Crystal record: La2PdPtGa4Al8 (I4/mmm)

This crystal was built from LaPdGa2Al4 (P4/mmm) by replacing 50% of the Pd by Pt in an ordered pattern.

Method
r2SCAN: meta-GGA DFT (our DFT code), gave the structure
HSE06: hybrid DFT (our DFT code), relaxed for itself
PBEsol+SOC: plane-wave DFT (our DFT code), relaxed for itself

Computing times, on virtual CPUs of a shared AMD EPYC server
Method | k-points | One run
r2SCAN (our DFT code) | 5×5×5 | 60 s on 1 CPU
r2SCAN (VASP) | 5×5×5 | not given
PBEsol+SOC (our DFT code) | 5×5×5 | 38 s on 2 CPUs
r2SCAN+rVV10 (VASP) | 5×5×5 | not given
rMS-RPBEl (VASP) | 5×5×5 | not given
HSE06 (our DFT code) | 5×5×5 | 53 s on 8 CPUs
One run is the wall time to compute the 16-atom cell from scratch, at fixed geometry with those k-points, plus any analysis of its bands, orbitals and charges, which differs between methods.

HSE06 tends to make a metal's bands too wide and its moments too large, so a GGA is often nearer to measurement. The density of states is a broadened average over interpolated bands, and can be 20% or more from the value at the Fermi level itself. The k-mesh alone can make changes of about 3% in the density of states, so its trend here is hardly resolved.

Structure
data_La2PdPtGa4Al8
_symmetry_space_group_name_H-M 'I4/mmm'
_symmetry_Int_Tables_number 139
_cell_length_a 6.066
_cell_length_b 6.066
_cell_length_c 16.42
_cell_angle_alpha 90
_cell_angle_beta 90
_cell_angle_gamma 90
loop_
_atom_site_label
_atom_site_fract_x
_atom_site_fract_y
_atom_site_fract_z
Al1 0.25 0.25 0.0843
Ga1 0 0.5 0.1759
Pt1 0 0 0
Pd1 0 0 0.5
La1 0 0 0.2502

Properties
Property | Method and value
Formation energy (eV/atom) | r2SCAN gives −0.735, HSE06 gives −0.764, PBEsol+SOC gives −0.673
Volume per atom (Å³) | r2SCAN gives 18.88, HSE06 gives 18.91, PBEsol+SOC gives 18.58
Bulk modulus (GPa) | HSE06 gives 97
Density of states within 0.4 eV of E_F (states/eV per atom) | r2SCAN gives 0.21, HSE06 gives 0.18, PBEsol+SOC gives 0.22

It has no band gap in r2SCAN. It has none in HSE06 either.

Stability
At 0 K, HSE06 finds no imaginary vibration at the zone centre.